TaGeSe2 (P63/mmc)

This crystal was built from TaSnSe2 (P63/mmc) by replacing Sn by Ge.

The geometry is from r2SCAN (500 eV cutoff) under symmetry constraints. Values from the hybrid HSE06, PBEsol and the machine-learned potential SevenNet-l3i5 follow a separate relaxation.

Computing times, on virtual CPUs of a shared AMD EPYC server
Method | k-points | One run
r2SCAN | 14×14×2 | 61 s on 1 CPU
PBEsol | 14×14×2 | 35 s on 1 CPU
r2SCAN+SOC | 14×14×2 | 73 s on 2 CPUs
HSE06 | 11×11×2 | 31 s on 8 CPUs
SevenNet-l3i5 | n/a | under 1 s on 1 CPU
One run is the wall time to compute the 8-atom cell from scratch, at fixed geometry with those k-points, plus any analysis of its bands, orbitals and charges, which differs between methods.

A machine-learned potential finds that this structure, once disturbed, distorts and gains at least 51 meV per atom. HSE06 tends to make a metal's bands too wide and its moments too large, so a GGA is often nearer to measurement. The density of states is a broadened average over interpolated bands, and can be 20% or more from the value at the Fermi level itself.

Property | r2SCAN | HSE06 | PBEsol | SevenNet-l3i5
Formation energy (eV/atom) | −0.481 | −0.513 | −0.497 | −0.463
Volume per atom (Å³) | 22.12 | 21.81 | 21.34 | 22.18
Bulk modulus (GPa) | 70 | 72 | 73 | n/a
Density of states at E_F (states/eV per atom) | 0.42 | 0.40 | 0.42 | n/a
Shear modulus (GPa) | 33 | 35 | 32 | n/a
Debye temperature from elasticity (K) | 246 | 253 | 239 | n/a
Highest phonon at Γ (cm⁻¹) | n/a | 293 | 287 | 311

It has no band gap in r2SCAN, and the states at the Fermi level are mainly Ta d and Ge p. It has none in HSE06 either.

At 0 K, PBEsol finds no imaginary vibration at the zone centre, though SevenNet-l3i5 finds it unstable, with imaginary vibration in a supercell of 32 atoms (down to 147i cm⁻¹).

The crystal is hexagonal (P63/mmc). Its primitive cell in POSCAR format:
TaGeSe2
1.0
3.3871 0 0
-1.6936 2.9333 0
0 0 17.8097
Se Ge Ta
4 2 2
Direct
0 0 0.1557
0 0 0.8443
0 0 0.6557
0 0 0.3443
0 0 0
0 0 0.5
0.3333 0.6667 0.25
0.6667 0.3333 0.75